Relaxed structures: TaNb3AsP3

One point defect at a time was put into TaNb3AsP3: P vacancy (site 3 of 3); P-on-Nb antisite (site 1 of 3). The perfect cell has 24 atoms. Its lattice was held, and the atoms relaxed.

A neutral P vacancy (site 3 of 3) in TaNb3AsP3 (Cm), 24-atom cell, relaxed in r2SCAN:
23
Lattice="1.89 3.3547 -6.4855 5.9976 -5.0321 -0.0071 -5.9976 -5.0321 0.0071" pbc="T T T"
P 2.806 -3.359 -6.265
P -3.22 -1.676 -6.165
P 2.791 0.002 -6.216
Ta -1.391 -3.353 -5.608
Ta 4.597 -1.681 -5.629
Ta -1.388 0.001 -5.617
Nb 1.442 -5.007 -4.852
Nb 1.436 1.658 -4.853
Nb 1.43 -1.683 -4.831
P -0.851 -5.05 -3.773
P 5.145 -3.335 -3.78
P -0.924 -1.678 -3.761
P 1.866 -3.379 -2.979
P 1.864 0.028 -2.978
Nb 3.715 -5.007 -2.515
Nb -2.289 -3.378 -2.499
Nb 3.692 -1.677 -2.502
Nb 0.501 -8.418 -1.608
Nb 0.505 -5.013 -1.616
Nb 0.505 -1.671 -1.637
As -1.896 -1.677 -0.582
As -1.859 -5.028 -0.545
As 4.135 -3.359 -0.544

A neutral P vacancy (site 3 of 3) in TaNb3AsP3 (Cm), 24-atom cell, relaxed in PBE:
23
Lattice="1.8967 3.3647 -6.5087 5.9926 -5.0471 -0.0147 -5.9926 -5.0471 0.0147" pbc="T T T"
P 2.803 -3.37 -6.283
P -3.215 -1.681 -6.189
P 2.789 0.002 -6.241
Ta -1.383 -3.364 -5.624
Ta 4.6 -1.685 -5.648
Ta -1.379 0.001 -5.63
Nb 1.45 -5.027 -4.861
Nb 1.443 1.668 -4.866
Nb 1.434 -1.689 -4.847
P -0.847 -5.062 -3.78
P 5.144 -3.348 -3.795
P -0.917 -1.683 -3.771
P 1.867 -3.386 -2.991
P 1.865 0.024 -2.993
Nb 3.714 -5.025 -2.531
Nb -2.285 -3.384 -2.508
Nb 3.695 -1.683 -2.517
Nb 0.51 -8.438 -1.619
Nb 0.514 -5.032 -1.625
Nb 0.511 -1.676 -1.644
As 4.135 -3.37 -0.553
As -1.893 -1.681 -0.582
As -1.857 -5.042 -0.549

A neutral P-on-Nb antisite (site 1 of 3) in TaNb3AsP3 (Cm), 24-atom cell, relaxed in r2SCAN:
24
Lattice="1.89 3.3547 -6.4855 5.9976 -5.0321 -0.0071 -5.9976 -5.0321 0.0071" pbc="T T T"
P -3.236 -1.643 -6.258
P 2.76 -0.028 -6.269
P 2.776 -3.356 -6.237
Ta 4.551 -1.671 -5.654
Ta -1.47 -3.353 -5.632
Ta -1.44 -0.009 -5.648
Nb 1.404 -5.005 -4.857
Nb 1.412 -1.704 -4.849
P 2.117 1.652 -4.585
P -0.894 -5.045 -3.818
P 5.08 -3.357 -3.772
P -0.894 -1.655 -3.825
P 1.834 -6.701 -2.966
P 1.849 -3.361 -2.988
P 1.86 0.001 -2.951
Nb 3.67 -5.046 -2.49
Nb -2.306 -3.331 -2.48
Nb 3.677 -1.685 -2.511
Nb 0.47 -5.035 -1.66
Nb 0.469 -1.68 -1.702
Nb 0.428 -8.369 -1.623
As -1.908 -5.033 -0.534
As 4.071 -3.36 -0.54
As -1.804 -1.673 -0.491

A neutral P-on-Nb antisite (site 1 of 3) in TaNb3AsP3 (Cm), 24-atom cell, relaxed in PBE:
24
Lattice="1.8967 3.3647 -6.5087 5.9926 -5.0471 -0.0147 -5.9926 -5.0471 0.0147" pbc="T T T"
P 2.777 -3.366 -6.261
P -3.233 -1.655 -6.276
P 2.752 -0.025 -6.293
Ta 4.553 -1.675 -5.671
Ta -1.43 -0.01 -5.659
Ta -1.461 -3.364 -5.646
Nb 1.41 -5.023 -4.872
Nb 1.417 -1.711 -4.865
P 2.098 1.673 -4.617
P -0.891 -5.055 -3.822
P 5.099 -3.37 -3.794
P -0.889 -1.664 -3.831
P 1.833 -6.719 -2.972
P 1.855 -3.374 -3.002
P 1.855 0.001 -2.969
Nb 3.679 -5.062 -2.504
Nb -2.301 -3.34 -2.488
Nb 3.681 -1.691 -2.529
Nb 0.475 -5.05 -1.665
Nb 0.479 -1.688 -1.708
Nb 0.437 -8.397 -1.625
As 4.068 -3.369 -0.552
As -1.907 -5.05 -0.541
As -1.79 -1.678 -0.476
